Relaxed structures: LaAuSe2

Biaxial strain was applied to LaAuSe2 in the (001) plane. Positive strain is tensile. Indices refer to the conventional cell of the ordered crystal (C2/m). The atoms and the rest of the lattice relaxed, so that the only stress is the imposed one.

LaAuSe2 (C2/m), relaxed in optB86b-vdW (VASP):
{"group": "C2/m", "cell": {"a": 7.555, "b": 4.835, "c": 6.705, "beta": 107.22}, "sites": [["Au", "2c", 0, 0, 0.5], ["La", "2a", 0, 0, 0], ["Se", "4i", 0.2026, 0.5, 0.2261]]}

LaAuSe2 (C2/m), relaxed in r2SCAN+D3(BJ) (our DFT code):
{"group": "C2/m", "cell": {"a": 7.615, "b": 4.799, "c": 6.808, "beta": 108.2}, "sites": [["Au", "2c", 0, 0, 0.5], ["La", "2a", 0, 0, 0], ["Se", "4i", 0.2092, 0.5, 0.2235]]}

LaAuSe2 (C2/m), relaxed in rMS-RPBEl (VASP):
{"group": "C2/m", "cell": {"a": 7.795, "b": 4.971, "c": 7.228, "beta": 112.45}, "sites": [["Au", "2c", 0, 0, 0.5], ["La", "2a", 0, 0, 0], ["Se", "4i", 0.2202, 0.5, 0.2031]]}

LaAuSe2 (C2/m), -1% biaxial strain in the (001) plane, relaxed in r2SCAN (our DFT code):
{"group": "C2/m", "cell": {"a": 7.622, "b": 4.796, "c": 6.995, "beta": 108.89}, "sites": [["Au", "2c", 0, 0, 0.5], ["La", "2a", 0, 0, 0], ["Se", "4i", 0.2132, 0.5, 0.2198]]}

LaAuSe2 (C2/m), -1% biaxial strain in the (001) plane, relaxed in PBEsol (our DFT code):
{"group": "C2/m", "cell": {"a": 7.437, "b": 4.796, "c": 6.669, "beta": 107.24}, "sites": [["Au", "2c", 0, 0, 0.5], ["La", "2a", 0, 0, 0], ["Se", "4i", 0.2022, 0.5, 0.2269]]}

LaAuSe2 (C2/m), -1% biaxial strain in the (001) plane, relaxed in optB86b-vdW (VASP):
{"group": "C2/m", "cell": {"a": 7.478, "b": 4.788, "c": 6.735, "beta": 106.55}, "sites": [["Au", "2c", 0, 0, 0.5], ["La", "2a", 0, 0, 0], ["Se", "4i", 0.2019, 0.5, 0.229]]}

LaAuSe2 (C2/m), -1% biaxial strain in the (001) plane, relaxed in rMS-RPBEl (VASP):
{"group": "C2/m", "cell": {"a": 7.715, "b": 4.918, "c": 7.285, "beta": 112.01}, "sites": [["Au", "2c", 0, 0, 0.5], ["La", "2a", 0, 0, 0], ["Se", "4i", 0.2206, 0.5, 0.2055]]}

LaAuSe2 (C2/m), -2% biaxial strain in the (001) plane, relaxed in r2SCAN (our DFT code):
{"group": "C2/m", "cell": {"a": 7.54, "b": 4.747, "c": 7.05, "beta": 108.39}, "sites": [["Au", "2c", 0, 0, 0.5], ["La", "2a", 0, 0, 0], ["Se", "4i", 0.2131, 0.5, 0.2219]]}

LaAuSe2 (C2/m), -2% biaxial strain in the (001) plane, relaxed in PBEsol (our DFT code):
{"group": "C2/m", "cell": {"a": 7.357, "b": 4.748, "c": 6.694, "beta": 106.5}, "sites": [["Au", "2c", 0, 0, 0.5], ["La", "2a", 0, 0, 0], ["Se", "4i", 0.2011, 0.5, 0.2303]]}

LaAuSe2 (C2/m), -2% biaxial strain in the (001) plane, relaxed in optB86b-vdW (VASP):
{"group": "C2/m", "cell": {"a": 7.398, "b": 4.739, "c": 6.766, "beta": 105.84}, "sites": [["Au", "2c", 0, 0, 0.5], ["La", "2a", 0, 0, 0], ["Se", "4i", 0.2009, 0.5, 0.232]]}

LaAuSe2 (C2/m), -2% biaxial strain in the (001) plane, relaxed in rMS-RPBEl (VASP):
{"group": "C2/m", "cell": {"a": 7.632, "b": 4.869, "c": 7.361, "beta": 111.71}, "sites": [["Au", "2c", 0, 0, 0.5], ["La", "2a", 0, 0, 0], ["Se", "4i", 0.2213, 0.5, 0.2073]]}

LaAuSe2 (C2/m), -3% biaxial strain in the (001) plane, relaxed in r2SCAN (our DFT code):
{"group": "C2/m", "cell": {"a": 7.462, "b": 4.699, "c": 7.091, "beta": 107.85}, "sites": [["Au", "2c", 0, 0, 0.5], ["La", "2a", 0, 0, 0], ["Se", "4i", 0.2127, 0.5, 0.2243]]}

LaAuSe2 (C2/m), -3% biaxial strain in the (001) plane, relaxed in PBEsol (our DFT code):
{"group": "C2/m", "cell": {"a": 7.283, "b": 4.7, "c": 6.718, "beta": 105.77}, "sites": [["Au", "2c", 0, 0, 0.5], ["La", "2a", 0, 0, 0], ["Se", "4i", 0.2001, 0.5, 0.2335]]}

LaAuSe2 (C2/m), -3% biaxial strain in the (001) plane, relaxed in optB86b-vdW (VASP):
{"group": "C2/m", "cell": {"a": 7.323, "b": 4.691, "c": 6.799, "beta": 105.17}, "sites": [["Au", "2c", 0, 0, 0.5], ["La", "2a", 0, 0, 0], ["Se", "4i", 0.2001, 0.5, 0.2347]]}

LaAuSe2 (C2/m), -3% biaxial strain in the (001) plane, relaxed in r2SCAN+D3(BJ) (our DFT code):
{"group": "C2/m", "cell": {"a": 7.381, "b": 4.655, "c": 6.918, "beta": 106.37}, "sites": [["Au", "2c", 0, 0, 0.5], ["La", "2a", 0, 0, 0], ["Se", "4i", 0.2075, 0.5, 0.231]]}

LaAuSe2 (C2/m), -3% biaxial strain in the (001) plane, relaxed in rMS-RPBEl (VASP):
{"group": "C2/m", "cell": {"a": 7.554, "b": 4.819, "c": 7.435, "beta": 111.42}, "sites": [["Au", "2c", 0, 0, 0.5], ["La", "2a", 0, 0, 0], ["Se", "4i", 0.222, 0.5, 0.209]]}

LaAuSe2 (C2/m), -3% biaxial strain in the (001) plane, other dimensions held, relaxed in r2SCAN (our DFT code):
{"group": "C2/m", "cell": {"a": 7.469, "b": 4.699, "c": 6.94, "beta": 108.99}, "sites": [["Au", "2c", 0, 0, 0.5], ["La", "2a", 0, 0, 0], ["Se", "4i", 0.2081, 0.5, 0.2229]]}

LaAuSe2 (C2/m), -3% biaxial strain in the (001) plane, other dimensions held, relaxed in PBEsol (our DFT code):
{"group": "C2/m", "cell": {"a": 7.287, "b": 4.7, "c": 6.627, "beta": 107.46}, "sites": [["Au", "2c", 0, 0, 0.5], ["La", "2a", 0, 0, 0], ["Se", "4i", 0.1966, 0.5, 0.2303]]}

LaAuSe2 (C2/m), -3% biaxial strain in the (001) plane, other dimensions held, relaxed in optB86b-vdW (VASP):
{"group": "C2/m", "cell": {"a": 7.327, "b": 4.691, "c": 6.686, "beta": 106.71}, "sites": [["Au", "2c", 0, 0, 0.5], ["La", "2a", 0, 0, 0], ["Se", "4i", 0.1965, 0.5, 0.2325]]}

LaAuSe2 (C2/m), -3% biaxial strain in the (001) plane, other dimensions held, relaxed in rMS-RPBEl (VASP):
{"group": "C2/m", "cell": {"a": 7.561, "b": 4.819, "c": 7.227, "beta": 112.07}, "sites": [["Au", "2c", 0, 0, 0.5], ["La", "2a", 0, 0, 0], ["Se", "4i", 0.2156, 0.5, 0.2079]]}
